Na2AuGaF6 (C2/m)

Na2AuGaF6 was derived from Ag2AuGaF6 (C2/m) by replacing Ag by Na.

Method
We optimised the atoms and lattice with plane-wave PBEsol in GPAW, keeping the symmetry. We then ran the hybrid HSE06 (VASP) on the result. For comparison we relaxed it with the machine-learned potential PET-MAD-S 1.6.

Computing times, on virtual CPUs of a shared Intel Xeon server
Method | k-points | One run
PBEsol (GPAW) | 5×5×6 | 2.8 min on 2 CPUs
r2SCAN (VASP) | 5×5×6 | not given
HLE17 (VASP) | 5×5×6 | not given
HSE06 (VASP) | 3×3×3 | not given
PET-MAD-S 1.6 | n/a | under 1 s on 1 CPU
One run is the wall time to compute the 10-atom cell from scratch, at fixed geometry with those k-points, plus any analysis of its bands, orbitals and charges, which differs between methods. Semilocal runs correct the energies, forces and stresses of HSE06 (VASP) for a coarse k-mesh, and a single run's time leaves them out.

An atom moved by 0.9 Å as the cell relaxed, so its bonds may not be those that it was built with. The HSE06 k-mesh is coarse, which can put its gap about 0.05 eV off.

Structure
The crystal is monoclinic (C2/m). Its primitive cell in extended XYZ format, in Å:
10
Lattice="3.4833 -4.3344 -0.2576 3.4833 4.3344 -0.2576 -2.2543 0 5.0027" pbc="T T T"
F 0.709 0 3.384
F 4.004 0 1.103
F 3.03 -1.341 3.405
F 1.682 1.341 1.083
F 1.682 -1.341 1.083
F 3.03 1.341 3.405
Ga 2.356 0 2.244
Na 3.483 -1.975 -0.258
Na 3.483 1.975 -0.258
Au -1.127 0 2.501

Na has 6 F at 2.24 to 2.45 Å; Ga has 6 F at 1.90 to 2.00 Å.

Properties
Property | PBEsol | HSE06 | PET-MAD-S 1.6
Band gap (eV) | 2.68 | 4.38 | n/a
Formation energy (eV/atom) | −2.220 | n/a | −2.512
Volume per atom (Å³) | 14.60 | n/a | 14.18
Bulk modulus (GPa) | 35 | n/a | 39
Harmonic-mean electron mass (m_e) | 0.832 | 0.785 | n/a
Shear modulus (GPa) | 15 | n/a | 18

In PBEsol the gap is indirect; the valence edge is mainly Au d. Local-orbital LDA in the program SIESTA disagrees on the volume per atom, giving 12.85 Å³.

Stability
At 0 K, PBEsol finds no imaginary vibration at the zone centre.